Relaxed structures: TiNi5As

In TiNi5As, every Ni atom was replaced by Co, Cu or Au. Each began in the structure of TiNi5As, and the atoms and the lattice relaxed within its symmetry.

TiNi5As (P4/mmm), relaxed in PBEsol (VASP):
{"group": "P4/mmm", "cell": {"a": 3.606, "c": 6.511}, "sites": [["As", "1d", 0.5, 0.5, 0.5], ["Ni", "1c", 0.5, 0.5, 0], ["Ni", "4i", 0, 0.5, 0.2706], ["Ti", "1a", 0, 0, 0]]}

TiCo5As (P4/mmm), spin-polarized, relaxed in PBEsol (VASP):
{"group": "P4/mmm", "cell": {"a": 3.602, "c": 6.375}, "sites": [["As", "1d", 0.5, 0.5, 0.5], ["Co", "1c", 0.5, 0.5, 0], ["Co", "4i", 0, 0.5, 0.2724], ["Ti", "1a", 0, 0, 0]]}

TiCu5As (P4/mmm), relaxed in PBEsol (VASP):
{"group": "P4/mmm", "cell": {"a": 3.705, "c": 6.995}, "sites": [["As", "1d", 0.5, 0.5, 0.5], ["Cu", "1c", 0.5, 0.5, 0], ["Cu", "4i", 0, 0.5, 0.2624], ["Ti", "1a", 0, 0, 0]]}

TiAu5As (P4/mmm), spin-polarized, relaxed in PBEsol (VASP):
{"group": "P4/mmm", "cell": {"a": 4.061, "c": 7.664}, "sites": [["As", "1d", 0.5, 0.5, 0.5], ["Au", "1c", 0.5, 0.5, 0], ["Au", "4i", 0, 0.5, 0.2581], ["Ti", "1a", 0, 0, 0]]}

TiCu5As (P4/mmm), held on the lattice of TiNi5As, relaxed in r2SCAN (VASP):
{"group": "P4/mmm", "cell": {"a": 3.622, "c": 6.536}, "sites": [["As", "1d", 0.5, 0.5, 0.5], ["Cu", "1c", 0.5, 0.5, 0], ["Cu", "4i", 0, 0.5, 0.2686], ["Ti", "1a", 0, 0, 0]]}

TiCu5As (P4/mmm), held on the lattice of TiNi5As, relaxed in PBEsol (VASP):
{"group": "P4/mmm", "cell": {"a": 3.606, "c": 6.511}, "sites": [["As", "1d", 0.5, 0.5, 0.5], ["Cu", "1c", 0.5, 0.5, 0], ["Cu", "4i", 0, 0.5, 0.2676], ["Ti", "1a", 0, 0, 0]]}
